Tetragonal Au5Cd4 from first principles

This crystal was modelled from Au5Ag4 (I4/mmm) by replacing Ag by Cd.

Method
VASP relaxed the cell in r2SCAN, with PBE PAW potentials (Cd, Au), a 520 eV cutoff, Gaussian smearing of 0.1 eV. A copy was also relaxed with PBEsol (VASP) and the machine-learned potential PET-MAD-S 1.6.

Computing times, on virtual CPUs of a shared Intel Xeon server
Method | k-points | One run
r2SCAN (VASP) | 8×8×8 | not given
r2SCAN (GPAW) | 8×8×8 | 4.8 min on 8 CPUs
PBEsol (VASP) | 8×8×8 | not given
OFR2 (VASP) | 8×8×8 | not given
r2SCAN+rVV10 (VASP) | 8×8×8 | not given
PET-MAD-S 1.6 | n/a | under 1 s on 1 CPU
One run is the wall time to compute the 9-atom cell from scratch, at fixed geometry with those k-points, plus any analysis of its bands, orbitals and charges, which differs between methods.

The density of states is a broadened average over interpolated bands, and can be 20% or more from the value at the Fermi level itself.

Structure
The crystal is tetragonal (I4/mmm). Its primitive cell in fractional coordinates:
a, b, c = 6.654, 6.654, 6.654 Å; α, β, γ = 95.86°, 95.86°, 142.72°
Cd 0 0.3234 0.3234
Cd 0 0.6766 0.6766
Cd 0.3234 0 0.3234
Cd 0.6766 0 0.6766
Au 0 0 0
Au 0.3329 0.3329 0.6659
Au 0.6671 0.6671 0.3341
Au 0.3329 0.6671 0
Au 0.6671 0.3329 0

Properties
Method | Formation energy (eV/atom) | Volume per atom (Å³) | Bulk modulus (GPa) | Density of states at E_F (states/eV per atom)
r2SCAN | −0.140 | 18.79 | n/a | 0.28
PBEsol | −0.125 | 18.17 | n/a | 0.29
PET-MAD-S 1.6 | −0.145 | 18.83 | 93 | n/a

It has no band gap in r2SCAN.

Stability
At 0 K, PET-MAD-S 1.6 finds no imaginary vibration in a supercell of 72 atoms.